Relaxed structures: CuBiOTe

The amount of N in CuBiOTe was varied, by putting it in place of one O atom in cells of 32 and 16 atoms. In each cell the atoms and the lattice relaxed.

N substituting for O in CuBiOTe (P4/nmm), 12.5% N, relaxed in r2SCAN (VASP):
{"group": "I-4m2", "cell": {"a": 8.057, "c": 19.586}, "sites": [["Bi", "8i", 0, 0.2408, 0.939], ["Bi", "8i", 0, 0.2516, 0.4388], ["Cu", "2c", 0, 0.5, 0.25], ["Cu", "2d", 0, 0.5, 0.75], ["Cu", "4e", 0, 0, 0.2487], ["Cu", "8h", 0.2481, 0.2519, 0.25], ["N", "2a", 0, 0, 0], ["O", "2b", 0, 0, 0.5], ["O", "4f", 0, 0.5, 0.0018], ["O", "8g", 0.2471, 0.2471, 0.5], ["Te", "8i", 0, 0.2475, 0.665], ["Te", "8i", 0, 0.2517, 0.1615]]}

N substituting for O in CuBiOTe (P4/nmm), 12.5% N, relaxed in PBEsol (VASP):
{"group": "I-4m2", "cell": {"a": 7.985, "c": 19.339}, "sites": [["Bi", "8i", 0, 0.2421, 0.9382], ["Bi", "8i", 0, 0.2507, 0.4371], ["Cu", "2c", 0, 0.5, 0.25], ["Cu", "2d", 0, 0.5, 0.75], ["Cu", "4e", 0, 0, 0.2486], ["Cu", "8h", 0.2481, 0.2519, 0.25], ["N", "2a", 0, 0, 0], ["O", "2b", 0, 0, 0.5], ["O", "4f", 0, 0.5, 0.0018], ["O", "8g", 0.2469, 0.2469, 0.5], ["Te", "8i", 0, 0.2478, 0.664], ["Te", "8i", 0, 0.2517, 0.1609]]}

N substituting for O in CuBiOTe (P4/nmm), 25% N, relaxed in r2SCAN (VASP):
{"group": "I-42m", "cell": {"a": 5.691, "c": 19.911}, "sites": [["Bi", "8i", 0.2427, 0.2427, 0.9409], ["Cu", "4d", 0, 0.5, 0.25], ["Cu", "4e", 0, 0, 0.2515], ["N", "2a", 0, 0, 0], ["O", "2b", 0, 0, 0.5], ["O", "4c", 0, 0.5, 0], ["Te", "8i", 0.2467, 0.2467, 0.1654]]}

N substituting for O in CuBiOTe (P4/nmm), 25% N, relaxed in PBEsol (VASP):
{"group": "I-42m", "cell": {"a": 5.639, "c": 19.638}, "sites": [["Bi", "8i", 0.243, 0.243, 0.9396], ["Cu", "4d", 0, 0.5, 0.25], ["Cu", "4e", 0, 0, 0.2513], ["N", "2a", 0, 0, 0], ["O", "2b", 0, 0, 0.5], ["O", "4c", 0, 0.5, 0], ["Te", "8i", 0.2472, 0.2472, 0.1644]]}
